Relaxed structures: Zn2SeTe

In Zn2SeTe, every Zn atom was replaced by Cd or Hg. Each began in the structure of Zn2SeTe, and the atoms and the lattice relaxed within its symmetry.

Zn2SeTe (R-3m), unstable to distortion according to a learned potential, relaxed in PBE (GPAW):
{"group": "R-3m", "cell": {"a": 3.896, "c": 19.651}, "sites": [["Se", "3b", 0, 0, 0.5], ["Te", "3a", 0, 0, 0], ["Zn", "6c", 0, 0, 0.2431]]}

Hg2SeTe (R-3m), unstable to distortion according to a learned potential, relaxed in PBE (GPAW):
{"group": "R-3m", "cell": {"a": 4.216, "c": 20.794}, "sites": [["Hg", "6c", 0, 0, 0.2453], ["Se", "3b", 0, 0, 0.5], ["Te", "3a", 0, 0, 0]]}
